Relaxed structures: TaAl3

In TaAl3, every Ta atom was replaced by Ti, Nb or Mo. Each began in the structure of TaAl3, and the atoms and the lattice relaxed within its symmetry.

MoAl3 (I4/mmm), unstable to distortion according to a learned potential, relaxed in r2SCAN (VASP):
{"group": "I4/mmm", "cell": {"a": 3.775, "c": 8.35}, "sites": [["Al", "2b", 0, 0, 0.5], ["Al", "4d", 0, 0.5, 0.25], ["Mo", "2a", 0, 0, 0]]}
